Relaxed structures: Fe6CoGe

In Fe6CoGe, every Co atom was replaced by Mn, Ni, Ru or Pt. Each began in the structure of Fe6CoGe, and the atoms and the lattice relaxed within its symmetry.

Fe6PtGe (P4/mmm), spin-polarized, relaxed in PBEsol (GPAW) (doubtful):
{"group": "P4/mmm", "cell": {"a": 3.742, "c": 6.818}, "sites": [["Fe", "1a", 0, 0, 0], ["Fe", "1d", 0.5, 0.5, 0.5], ["Fe", "4i", 0, 0.5, 0.2428], ["Ge", "1c", 0.5, 0.5, 0], ["Pt", "1b", 0, 0, 0.5]]}
